Relaxed structures: Cd2Hg2STe3

In Cd2Hg2STe3, every Hg atom was replaced by Be, Mg or Pb. Each began in the structure of Cd2Hg2STe3, and the atoms and the lattice relaxed within its symmetry.

Cd2Hg2STe3 (P3m1), relaxed in vdW-DF3-opt1 (Quantum ESPRESSO):
{"group": "P3m1", "cell": {"a": 4.493, "c": 14.722}, "sites": [["Cd", "1a", 0, 0, 0.7669], ["Cd", "1c", "2/3", "1/3", 0.5069], ["Hg", "1a", 0, 0, 0.2463], ["Hg", "1c", "2/3", "1/3", 0.9822], ["S", "1a", 0, 0, 0.9387], ["Te", "1a", 0, 0, 0.4372], ["Te", "1c", "2/3", "1/3", 0.1748], ["Te", "1c", "2/3", "1/3", 0.697]]}

Cd2Hg2STe3 (P3m1), relaxed in r2SCAN+SOC (our DFT code):
{"group": "P3m1", "cell": {"a": 4.521, "c": 14.799}, "sites": [["Cd", "1a", 0, 0, 0.7679], ["Cd", "1c", "2/3", "1/3", 0.5062], ["Hg", "1a", 0, 0, 0.2453], ["Hg", "1c", "2/3", "1/3", 0.9832], ["S", "1a", 0, 0, 0.9395], ["Te", "1a", 0, 0, 0.4357], ["Te", "1c", "2/3", "1/3", 0.1752], ["Te", "1c", "2/3", "1/3", 0.697]]}

Cd2Be2STe3 (P3m1), unstable to distortion according to a learned potential, relaxed in PBEsol (our DFT code):
{"group": "P3m1", "cell": {"a": 4.112, "c": 14.024}, "sites": [["Be", "1a", 0, 0, 0.2294], ["Be", "1c", "2/3", "1/3", 0.0024], ["Cd", "1a", 0, 0, 0.7878], ["Cd", "1c", "2/3", "1/3", 0.4968], ["S", "1a", 0, 0, 0.9653], ["Te", "1a", 0, 0, 0.4012], ["Te", "1c", "2/3", "1/3", 0.1753], ["Te", "1c", "2/3", "1/3", 0.6919]]}

Cd2Be2STe3 (P3m1), unstable to distortion according to a learned potential, relaxed in vdW-DF3-opt1 (Quantum ESPRESSO):
{"group": "P3m1", "cell": {"a": 4.111, "c": 14.066}, "sites": [["Be", "1a", 0, 0, 0.2296], ["Be", "1c", "2/3", "1/3", 0.0032], ["Cd", "1a", 0, 0, 0.7877], ["Cd", "1c", "2/3", "1/3", 0.4967], ["S", "1a", 0, 0, 0.9654], ["Te", "1a", 0, 0, 0.4007], ["Te", "1c", "2/3", "1/3", 0.1753], ["Te", "1c", "2/3", "1/3", 0.6914]]}

Cd2Be2STe3 (P3m1), unstable to distortion according to a learned potential, relaxed in r2SCAN+SOC (our DFT code):
{"group": "P3m1", "cell": {"a": 4.156, "c": 14.164}, "sites": [["Be", "1a", 0, 0, 0.2301], ["Be", "1c", "2/3", "1/3", 0.0036], ["Cd", "1a", 0, 0, 0.787], ["Cd", "1c", "2/3", "1/3", 0.4965], ["S", "1a", 0, 0, 0.9644], ["Te", "1a", 0, 0, 0.4015], ["Te", "1c", "2/3", "1/3", 0.1753], ["Te", "1c", "2/3", "1/3", 0.6917]]}

Cd2Mg2STe3 (P3m1), relaxed in PBEsol (our DFT code):
{"group": "P3m1", "cell": {"a": 4.443, "c": 14.503}, "sites": [["Cd", "1a", 0, 0, 0.7724], ["Cd", "1c", "2/3", "1/3", 0.5059], ["Mg", "1a", 0, 0, 0.2404], ["Mg", "1c", "2/3", "1/3", 0.9795], ["S", "1a", 0, 0, 0.9462], ["Te", "1a", 0, 0, 0.4336], ["Te", "1c", "2/3", "1/3", 0.1725], ["Te", "1c", "2/3", "1/3", 0.6995]]}

Cd2Mg2STe3 (P3m1), relaxed in vdW-DF3-opt1 (Quantum ESPRESSO):
{"group": "P3m1", "cell": {"a": 4.437, "c": 14.541}, "sites": [["Cd", "1a", 0, 0, 0.7722], ["Cd", "1c", "2/3", "1/3", 0.5057], ["Mg", "1a", 0, 0, 0.2404], ["Mg", "1c", "2/3", "1/3", 0.981], ["S", "1a", 0, 0, 0.9464], ["Te", "1a", 0, 0, 0.4326], ["Te", "1c", "2/3", "1/3", 0.173], ["Te", "1c", "2/3", "1/3", 0.6987]]}

Cd2Mg2STe3 (P3m1), relaxed in r2SCAN+SOC (our DFT code):
{"group": "P3m1", "cell": {"a": 4.469, "c": 14.653}, "sites": [["Cd", "1a", 0, 0, 0.7725], ["Cd", "1c", "2/3", "1/3", 0.5053], ["Mg", "1a", 0, 0, 0.2401], ["Mg", "1c", "2/3", "1/3", 0.9817], ["S", "1a", 0, 0, 0.9462], ["Te", "1a", 0, 0, 0.432], ["Te", "1c", "2/3", "1/3", 0.1733], ["Te", "1c", "2/3", "1/3", 0.6988]]}

Cd2Pb2STe3 (P3m1), unstable to distortion according to a learned potential, relaxed in PBEsol (our DFT code):
{"group": "P3m1", "cell": {"a": 4.618, "c": 15.925}, "sites": [["Cd", "1a", 0, 0, 0.7564], ["Cd", "1c", "2/3", "1/3", 0.5225], ["Pb", "1a", 0, 0, 0.2593], ["Pb", "1c", "2/3", "1/3", 0.9671], ["S", "1a", 0, 0, 0.9159], ["Te", "1a", 0, 0, 0.4643], ["Te", "1c", "2/3", "1/3", 0.1636], ["Te", "1c", "2/3", "1/3", 0.7008]]}

Cd2Pb2STe3 (P3m1), unstable to distortion according to a learned potential, relaxed in vdW-DF3-opt1 (Quantum ESPRESSO):
{"group": "P3m1", "cell": {"a": 4.606, "c": 16.01}, "sites": [["Cd", "1a", 0, 0, 0.7561], ["Cd", "1c", "2/3", "1/3", 0.5224], ["Pb", "1a", 0, 0, 0.2601], ["Pb", "1c", "2/3", "1/3", 0.9687], ["S", "1a", 0, 0, 0.9154], ["Te", "1a", 0, 0, 0.4635], ["Te", "1c", "2/3", "1/3", 0.164], ["Te", "1c", "2/3", "1/3", 0.6998]]}

Cd2Pb2STe3 (P3m1), unstable to distortion according to a learned potential, relaxed in r2SCAN+SOC (our DFT code):
{"group": "P3m1", "cell": {"a": 4.655, "c": 16.157}, "sites": [["Cd", "1a", 0, 0, 0.7562], ["Cd", "1c", "2/3", "1/3", 0.5228], ["Pb", "1a", 0, 0, 0.2591], ["Pb", "1c", "2/3", "1/3", 0.9673], ["S", "1a", 0, 0, 0.9152], ["Te", "1a", 0, 0, 0.4647], ["Te", "1c", "2/3", "1/3", 0.1639], ["Te", "1c", "2/3", "1/3", 0.7007]]}

Cd2Pb2STe3 (P3m1), unstable to distortion according to a learned potential, relaxed in HSE06 (our DFT code):
{"group": "P3m1", "cell": {"a": 4.673, "c": 16.118}, "sites": [["Cd", "1a", 0, 0, 0.7562], ["Cd", "1c", "2/3", "1/3", 0.5225], ["Pb", "1a", 0, 0, 0.2583], ["Pb", "1c", "2/3", "1/3", 0.9664], ["S", "1a", 0, 0, 0.9158], ["Te", "1a", 0, 0, 0.4649], ["Te", "1c", "2/3", "1/3", 0.1645], ["Te", "1c", "2/3", "1/3", 0.7013]]}

Cd2Pb2STe3 (P3m1), unstable to distortion according to a learned potential, relaxed in LDA (CP2K):
{"group": "P3m1", "cell": {"a": 4.572, "c": 15.717}, "sites": [["Cd", "1a", 0, 0, 0.7585], ["Cd", "1c", "2/3", "1/3", 0.5218], ["Pb", "1a", 0, 0, 0.2575], ["Pb", "1c", "2/3", "1/3", 0.9673], ["S", "1a", 0, 0, 0.9194], ["Te", "1a", 0, 0, 0.4619], ["Te", "1c", "2/3", "1/3", 0.1625], ["Te", "1c", "2/3", "1/3", 0.7011]]}

Cd2Pb2STe3 (P3m1), held on the lattice of Cd2Hg2STe3, relaxed in r2SCAN (our DFT code):
{"group": "P3m1", "cell": {"a": 4.531, "c": 14.814}, "sites": [["Cd", "1a", 0, 0, 0.7644], ["Cd", "1c", "2/3", "1/3", 0.521], ["Pb", "1a", 0, 0, 0.2528], ["Pb", "1c", "2/3", "1/3", 0.9538], ["S", "1a", 0, 0, 0.9325], ["Te", "1a", 0, 0, 0.4644], ["Te", "1c", "2/3", "1/3", 0.1534], ["Te", "1c", "2/3", "1/3", 0.7077]]}

Cd2Pb2STe3 (P3m1), held on the lattice of Cd2Hg2STe3, relaxed in PBEsol (our DFT code):
{"group": "P3m1", "cell": {"a": 4.485, "c": 14.669}, "sites": [["Cd", "1a", 0, 0, 0.7693], ["Cd", "1c", "2/3", "1/3", 0.5218], ["Pb", "1a", 0, 0, 0.25], ["Pb", "1c", "2/3", "1/3", 0.9479], ["S", "1a", 0, 0, 0.9389], ["Te", "1a", 0, 0, 0.4636], ["Te", "1c", "2/3", "1/3", 0.1489], ["Te", "1c", "2/3", "1/3", 0.7095]]}

Cd2Pb2STe3 (P3m1), held on the lattice of Cd2Hg2STe3, relaxed in vdW-DF3-opt1 (Quantum ESPRESSO):
{"group": "P3m1", "cell": {"a": 4.493, "c": 14.721}, "sites": [["Cd", "1a", 0, 0, 0.7656], ["Cd", "1c", "2/3", "1/3", 0.5213], ["Pb", "1a", 0, 0, 0.2526], ["Pb", "1c", "2/3", "1/3", 0.9529], ["S", "1a", 0, 0, 0.9343], ["Te", "1a", 0, 0, 0.4635], ["Te", "1c", "2/3", "1/3", 0.152], ["Te", "1c", "2/3", "1/3", 0.7079]]}

Cd2Pb2STe3 (P3m1), held on the lattice of Cd2Hg2STe3, relaxed in r2SCAN+SOC (our DFT code):
{"group": "P3m1", "cell": {"a": 4.521, "c": 14.799}, "sites": [["Cd", "1a", 0, 0, 0.7645], ["Cd", "1c", "2/3", "1/3", 0.521], ["Pb", "1a", 0, 0, 0.2529], ["Pb", "1c", "2/3", "1/3", 0.9543], ["S", "1a", 0, 0, 0.9327], ["Te", "1a", 0, 0, 0.464], ["Te", "1c", "2/3", "1/3", 0.1531], ["Te", "1c", "2/3", "1/3", 0.7075]]}

Cd2Pb2STe3 (P3m1), held on the lattice of Cd2Hg2STe3, relaxed in HSE06 (our DFT code):
{"group": "P3m1", "cell": {"a": 4.541, "c": 14.734}, "sites": [["Cd", "1a", 0, 0, 0.7668], ["Cd", "1c", "2/3", "1/3", 0.5209], ["Pb", "1a", 0, 0, 0.2503], ["Pb", "1c", "2/3", "1/3", 0.9504], ["S", "1a", 0, 0, 0.9364], ["Te", "1a", 0, 0, 0.4644], ["Te", "1c", "2/3", "1/3", 0.1516], ["Te", "1c", "2/3", "1/3", 0.7092]]}
